Relaxed structures: Sr2CaWN4

One point defect at a time was put into Sr2CaWN4: N vacancy (site 1 of 3); Sr-on-Ca antisite; Ca-on-W antisite. The perfect cell has 32 atoms. Its lattice was held, and the atoms relaxed.

Sr2CaWN4 (Pmn21), relaxed in HSE06:
{"group": "Pmn2_1", "cell": {"a": 7.65, "b": 6.823, "c": 5.674}, "sites": [["Ca", "2a", 0, 0.3567, 0.4942], ["N", "2a", 0, 0.4109, 0.079], ["N", "2a", 0, 0.661, 0.6484], ["N", "4b", 0.209, 0.8046, 0.0498], ["Sr", "4b", 0.2449, 0.1772, 0.0021], ["W", "2a", 0, 0.6708, 0.9722]]}

Sr2CaWN4 (Pmn21), relaxed in PBEsol:
{"group": "Pmn2_1", "cell": {"a": 7.638, "b": 6.83, "c": 5.555}, "sites": [["Ca", "2a", 0, 0.356, 0.4986], ["N", "2a", 0, 0.4074, 0.0765], ["N", "2a", 0, 0.6613, 0.6418], ["N", "4b", 0.2111, 0.8044, 0.048], ["Sr", "4b", 0.2443, 0.1753, 0.0057], ["W", "2a", 0, 0.6699, 0.9734]]}

A neutral N vacancy (site 1 of 3) in Sr2CaWN4 (Pmn21), 32-atom cell, spin-polarized, relaxed in HSE06:
31
Lattice="0 6.823 5.6735 0 -6.823 5.6735 7.6496 0 5.6735" pbc="T T T"
N 0 2.329 2.044
Sr 1.985 1.21 2.761
Ca 0 -2.431 2.996
N 3.861 -2.285 4.821
N 1.652 1.369 5.292
N 0 -2.776 5.359
Sr 1.913 -1.154 5.62
Sr 5.815 -1.226 5.667
Ca 3.811 2.465 5.721
W 0 -4.577 5.896
W 0 1.978 5.879
N 0 2.382 7.637
N 3.898 -4.044 8.085
N 2.307 -1.349 8.122
N 3.751 2.779 8.085
Ca 0 -2.319 8.294
N 5.487 -1.359 8.253
N 2.163 5.464 8.253
Sr 5.664 1.21 8.435
Sr 1.911 1.151 8.589
W 3.867 -2.26 8.653
W 3.783 4.563 8.653
N 3.789 -2.285 10.495
N 5.997 1.369 10.966
N 6.029 -5.479 11.163
N 1.621 1.344 11.163
Sr 1.835 -1.226 11.341
Sr 5.737 -1.154 11.294
Ca 3.838 2.465 11.394
N 5.342 -1.349 13.796
Sr 5.738 1.151 14.263

A neutral N vacancy (site 1 of 3) in Sr2CaWN4 (Pmn21), 32-atom cell, spin-polarized, relaxed in PBEsol:
31
Lattice="0 6.8302 5.5554 0 -6.8302 5.5554 7.6378 0 5.5554" pbc="T T T"
N 0 2.302 2.032
Sr 1.994 1.189 2.688
Ca 0 -2.4 2.926
N 3.835 -2.293 4.765
N 1.666 1.359 5.195
N 0 -2.762 5.276
Sr 5.8 -1.214 5.514
Sr 1.9 -1.148 5.52
Ca 3.813 2.452 5.574
W 0 2.014 5.716
W 0 -4.587 5.757
N 0 2.44 7.471
N 3.881 -4.063 7.924
N 3.757 2.767 7.924
N 2.262 -1.345 8.015
Ca 0 -2.358 8.127
N 5.48 -1.357 8.076
N 2.158 5.474 8.076
Sr 5.643 1.189 8.243
Sr 1.901 1.168 8.367
W 3.856 -2.265 8.475
W 3.782 4.565 8.475
N 3.803 -2.293 10.321
N 5.972 1.359 10.75
N 6.008 -5.492 10.915
N 1.63 1.338 10.915
Sr 1.838 -1.214 11.07
Sr 5.738 -1.148 11.075
Ca 3.824 2.452 11.129
N 5.375 -1.345 13.571
Sr 5.736 1.168 13.922

A neutral N vacancy (site 1 of 3) in Sr2CaWN4 (Pmn21), 32-atom cell, spin-polarized, relaxed in r2SCAN:
31
Lattice="0 6.8597 5.638 0 -6.8597 5.638 7.6697 0 5.638" pbc="T T T"
N 0 2.332 2.046
Sr 1.999 1.205 2.734
Ca 0 -2.431 2.977
N 3.862 -2.304 4.807
N 0 -2.786 5.342
N 1.666 1.374 5.268
Sr 1.913 -1.155 5.589
Sr 5.833 -1.228 5.611
Ca 3.826 2.471 5.67
W 0 1.996 5.83
W 0 -4.601 5.856
N 0 2.423 7.587
N 3.905 -4.067 8.036
N 3.765 2.792 8.036
N 2.299 -1.356 8.099
Ca 0 -2.344 8.243
N 5.504 -1.368 8.203
N 2.165 5.491 8.203
Sr 5.671 1.205 8.372
Sr 1.914 1.164 8.516
W 3.877 -2.274 8.6
W 3.793 4.585 8.6
N 3.808 -2.304 10.445
N 6.004 1.374 10.906
N 6.041 -5.507 11.091
N 1.629 1.352 11.091
Sr 1.837 -1.228 11.249
Sr 5.757 -1.155 11.227
Ca 3.844 2.471 11.308
N 5.371 -1.356 13.737
Sr 5.755 1.164 14.154

A neutral Sr-on-Ca antisite in Sr2CaWN4 (Pmn21), 32-atom cell, relaxed in HSE06:
32
Lattice="0 6.823 5.6735 0 -6.823 5.6735 7.6496 0 5.6735" pbc="T T T"
N 0 2.2 1.987
Sr 1.97 1.184 2.836
Ca 0 -2.474 2.903
N 3.85 -2.306 4.825
N 0 -2.816 5.317
N 0 4.039 5.303
N 1.602 1.354 5.383
Sr 1.887 -1.189 5.617
Sr 5.773 -1.206 5.718
Ca 3.83 2.442 5.7
W 0 -4.622 5.828
W 0 2.25 5.849
N 0 2.276 7.687
N 3.814 -4.007 8.047
N 3.836 2.816 8.047
N 2.33 -1.265 8.148
N 5.486 -1.359 8.283
N 2.163 5.464 8.283
Sr 0 -2.39 8.472
Sr 1.976 1.218 8.491
Sr 5.68 1.184 8.51
W 3.853 -2.236 8.662
W 3.797 4.587 8.662
N 3.8 -2.306 10.499
N 6.042 -5.507 11.038
N 1.608 1.316 11.038
N 6.048 1.354 11.057
Sr 5.762 -1.189 11.291
Sr 1.877 -1.206 11.391
Ca 3.819 2.442 11.374
N 5.32 -1.265 13.822
Sr 5.674 1.218 14.164

A neutral Sr-on-Ca antisite in Sr2CaWN4 (Pmn21), 32-atom cell, relaxed in PBEsol:
32
Lattice="0 6.8302 5.5554 0 -6.8302 5.5554 7.6378 0 5.5554" pbc="T T T"
N 0 2.211 1.978
Ca 0 -2.471 2.807
Sr 1.97 1.174 2.753
N 3.834 -2.307 4.762
N 0 -2.799 5.208
N 0 4.065 5.222
N 1.615 1.354 5.28
Sr 1.875 -1.18 5.487
Sr 5.763 -1.193 5.571
Ca 3.824 2.438 5.557
W 0 -4.619 5.696
W 0 2.254 5.723
N 0 2.27 7.566
N 3.804 -4.035 7.893
N 3.833 2.796 7.893
N 2.304 -1.267 7.999
N 5.488 -1.359 8.11
N 2.15 5.471 8.11
Sr 0 -2.387 8.285
Sr 1.98 1.209 8.297
Sr 5.668 1.174 8.308
W 3.847 -2.245 8.475
W 3.791 4.586 8.475
N 3.804 -2.307 10.317
N 6.015 -5.511 10.821
N 1.623 1.319 10.821
N 6.023 1.354 10.836
Sr 5.763 -1.18 11.042
Sr 1.874 -1.193 11.126
Ca 3.814 2.438 11.112
N 5.333 -1.267 13.555
Sr 5.658 1.209 13.853

A neutral Sr-on-Ca antisite in Sr2CaWN4 (Pmn21), 32-atom cell, relaxed in r2SCAN:
32
Lattice="0 6.8597 5.638 0 -6.8597 5.638 7.6697 0 5.638" pbc="T T T"
N 0 2.215 1.988
Sr 1.98 1.183 2.804
Ca 0 -2.486 2.868
N 3.854 -2.321 4.809
N 0 -2.829 5.286
N 0 4.065 5.284
N 1.613 1.363 5.357
Sr 1.886 -1.19 5.574
Sr 5.789 -1.206 5.667
Ca 3.84 2.453 5.651
W 0 -4.645 5.789
W 0 2.263 5.812
N 0 2.287 7.655
N 3.821 -4.032 8
N 3.849 2.828 8
N 2.33 -1.271 8.111
N 5.506 -1.37 8.234
N 2.164 5.49 8.234
Sr 0 -2.4 8.411
Sr 1.987 1.221 8.428
Sr 5.69 1.183 8.443
W 3.864 -2.251 8.606
W 3.805 4.609 8.606
N 3.815 -2.321 10.447
N 6.05 -5.534 10.978
N 1.62 1.325 10.978
N 6.057 1.363 10.995
Sr 5.784 -1.19 11.212
Sr 1.881 -1.206 11.305
Ca 3.83 2.453 11.289
N 5.34 -1.271 13.749
Sr 5.683 1.221 14.066

A neutral Ca-on-W antisite in Sr2CaWN4 (Pmn21), 32-atom cell, spin-polarized, relaxed in HSE06:
32
Lattice="0 6.823 5.6735 0 -6.823 5.6735 7.6496 0 5.6735" pbc="T T T"
N 0 2.3 2.108
Ca 0 -2.326 2.753
Sr 1.988 1.208 2.848
N 3.767 -2.338 4.822
N 0 -2.423 5.122
N 5.6 1.13 5.301
N 1.58 1.36 5.449
N 0 4.037 5.358
Ca 0 -4.693 5.53
Sr 5.703 -1.283 5.68
Sr 1.898 -1.127 5.7
Ca 3.695 2.443 5.711
W 0 2.258 5.93
N 0 2.29 7.785
N 3.803 -4.006 8.034
N 3.846 2.817 8.034
N 5.401 -1.314 8.201
N 2.248 5.509 8.201
N 2.213 -1.344 8.278
Sr 2.036 1.181 8.45
Sr 5.661 1.208 8.522
Ca 0 -2.415 8.625
W 3.829 -2.247 8.667
W 3.82 4.576 8.667
N 3.883 -2.338 10.495
N 2.05 1.13 10.975
N 6.07 1.36 11.122
Sr 1.946 -1.283 11.354
Sr 5.751 -1.127 11.374
Ca 3.954 2.443 11.385
N 5.437 -1.344 13.951
Sr 5.613 1.181 14.124

A neutral Ca-on-W antisite in Sr2CaWN4 (Pmn21), 32-atom cell, spin-polarized, relaxed in PBEsol:
32
Lattice="0 6.8302 5.5554 0 -6.8302 5.5554 7.6378 0 5.5554" pbc="T T T"
Ca 0 -2.33 2.653
Sr 1.926 1.219 2.697
N 3.793 -2.33 4.771
N 0 -2.372 4.931
Ca 0 -4.619 5.167
N 5.613 1.164 5.3
N 1.583 1.368 5.346
N 0 4.052 5.338
Sr 5.722 -1.235 5.539
Sr 1.909 -1.121 5.554
Ca 3.703 2.438 5.594
W 0 2.243 5.86
N 0 -4.47 7.438
N 0 2.236 7.732
N 3.806 -4.052 7.924
N 3.832 2.778 7.924
N 2.169 -1.396 8.117
N 5.386 -1.3 8.052
N 2.252 5.53 8.052
Sr 2.07 1.118 8.31
Sr 5.712 1.219 8.252
Ca 0 -2.44 8.418
W 3.812 -2.268 8.496
W 3.825 4.562 8.496
N 3.844 -2.33 10.326
N 2.025 1.164 10.856
N 6.055 1.368 10.901
Sr 1.916 -1.235 11.094
Sr 5.729 -1.121 11.11
Ca 3.935 2.438 11.15
N 5.469 -1.396 13.672
Sr 5.568 1.118 13.865

A neutral Ca-on-W antisite in Sr2CaWN4 (Pmn21), 32-atom cell, spin-polarized, relaxed in r2SCAN:
32
Lattice="0 6.8597 5.638 0 -6.8597 5.638 7.6697 0 5.638" pbc="T T T"
N 0 2.336 2.014
Ca 0 -2.332 2.729
Sr 1.972 1.224 2.796
N 3.782 -2.35 4.811
N 0 -2.419 5.102
N 5.612 1.139 5.295
N 0 4.048 5.34
Ca 0 -4.703 5.384
N 1.587 1.37 5.428
Sr 5.731 -1.288 5.637
Sr 1.907 -1.123 5.655
Ca 3.706 2.458 5.672
W 0 2.265 5.916
N 0 2.295 7.784
N 3.813 -4.035 8
N 3.857 2.824 8
N 2.211 -1.364 8.239
N 5.423 -1.318 8.169
N 2.247 5.541 8.169
Sr 2.06 1.166 8.402
Sr 5.698 1.224 8.434
Ca 0 -2.437 8.542
W 3.84 -2.263 8.619
W 3.829 4.596 8.619
N 3.887 -2.35 10.449
N 2.057 1.139 10.933
N 6.083 1.37 11.066
Sr 1.939 -1.288 11.275
Sr 5.762 -1.123 11.293
Ca 3.964 2.458 11.31
N 5.458 -1.364 13.877
Sr 5.61 1.166 14.04
